Relaxed structures: Co2ZrSi2

In Co2ZrSi2, a fraction x of the Zr atoms was replaced by Ta. Every composition used one cell of 10 atoms with 2 of these sites, and the atoms and the lattice relaxed.

Co2ZrSi2 (Fmmm), relaxed in r2SCAN (our DFT code):
{"group": "Fmmm", "cell": {"a": 5.259, "b": 5.26, "c": 9.602}, "sites": [["Co", "8f", 0.25, 0.25, 0.25], ["Si", "8i", 0, 0, 0.3772], ["Zr", "4a", 0, 0, 0]]}

Co2ZrSi2 (Fmmm), relaxed in SCAN (VASP):
{"group": "Fmmm", "cell": {"a": 5.244, "b": 5.251, "c": 9.532}, "sites": [["Co", "8f", 0.25, 0.25, 0.25], ["Si", "8i", 0, 0, 0.3768], ["Zr", "4a", 0, 0, 0]]}

Co2ZrSi2 (Fmmm), relaxed in TM (VASP):
{"group": "Fmmm", "cell": {"a": 5.241, "b": 5.242, "c": 9.592}, "sites": [["Co", "8f", 0.25, 0.25, 0.25], ["Si", "8i", 0, 0, 0.3783], ["Zr", "4a", 0, 0, 0]]}

Co2ZrSi2 (started in Fmmm), relaxed in HSE06 (our DFT code):
{"group": "I4/mmm", "cell": {"a": 3.709, "c": 9.532}, "sites": [["Co", "4d", 0, 0.5, 0.25], ["Si", "4e", 0, 0, 0.3759], ["Zr", "2a", 0, 0, 0]]}

Co4ZrTaSi4 (Cmmm), relaxed in PBEsol (our DFT code):
{"group": "Cmmm", "cell": {"a": 5.154, "b": 9.599, "c": 5.155}, "sites": [["Co", "8m", 0.25, 0.25, 0.2476], ["Si", "4i", 0, 0.3804, 0], ["Si", "4j", 0, 0.1211, 0.5], ["Ta", "2a", 0, 0, 0], ["Zr", "2c", 0, 0.5, 0.5]]}

Co4ZrTaSi4 (Cmmm), relaxed in SCAN (VASP):
{"group": "Cmmm", "cell": {"a": 5.158, "b": 9.539, "c": 5.158}, "sites": [["Co", "8m", 0.25, 0.25, 0.248], ["Si", "4i", 0, 0.3795, 0], ["Si", "4j", 0, 0.1217, 0.5], ["Ta", "2a", 0, 0, 0], ["Zr", "2c", 0, 0.5, 0.5]]}

Co4ZrTaSi4 (Cmmm), relaxed in TM (VASP):
{"group": "Cmmm", "cell": {"a": 5.155, "b": 9.611, "c": 5.155}, "sites": [["Co", "8m", 0.25, 0.25, 0.2476], ["Si", "4i", 0, 0.3809, 0], ["Si", "4j", 0, 0.1204, 0.5], ["Ta", "2a", 0, 0, 0], ["Zr", "2c", 0, 0.5, 0.5]]}

Co4ZrTaSi4 (Cmmm), relaxed in HSE06 (our DFT code):
{"group": "Cmmm", "cell": {"a": 5.153, "b": 9.555, "c": 5.155}, "sites": [["Co", "8m", 0.25, 0.25, 0.2478], ["Si", "4i", 0, 0.3786, 0], ["Si", "4j", 0, 0.1226, 0.5], ["Ta", "2a", 0, 0, 0], ["Zr", "2c", 0, 0.5, 0.5]]}

Co2TaSi2 (Fmmm), relaxed in r2SCAN (our DFT code):
{"group": "Fmmm", "cell": {"a": 5.078, "b": 5.08, "c": 9.651}, "sites": [["Co", "8f", 0.25, 0.25, 0.25], ["Si", "8i", 0, 0, 0.3813], ["Ta", "4a", 0, 0, 0]]}

Co2TaSi2 (Fmmm), relaxed in PBEsol (our DFT code):
{"group": "Fmmm", "cell": {"a": 5.072, "b": 5.074, "c": 9.631}, "sites": [["Co", "8f", 0.25, 0.25, 0.25], ["Si", "8i", 0, 0, 0.3814], ["Ta", "4a", 0, 0, 0]]}

Co2TaSi2 (started in Fmmm), relaxed in SCAN (VASP):
{"group": "I4/mmm", "cell": {"a": 3.584, "c": 9.564}, "sites": [["Co", "4d", 0, 0.5, 0.25], ["Si", "4e", 0, 0, 0.381], ["Ta", "2a", 0, 0, 0]]}

Co2TaSi2 (Fmmm), relaxed in TM (VASP):
{"group": "Fmmm", "cell": {"a": 5.07, "b": 5.072, "c": 9.645}, "sites": [["Co", "8f", 0.25, 0.25, 0.25], ["Si", "8i", 0, 0, 0.3822], ["Ta", "4a", 0, 0, 0]]}

Co2TaSi2 (Fmmm), relaxed in HSE06 (our DFT code):
{"group": "Fmmm", "cell": {"a": 5.068, "b": 5.069, "c": 9.583}, "sites": [["Co", "8f", 0.25, 0.25, 0.25], ["Si", "8i", 0, 0, 0.38], ["Ta", "4a", 0, 0, 0]]}
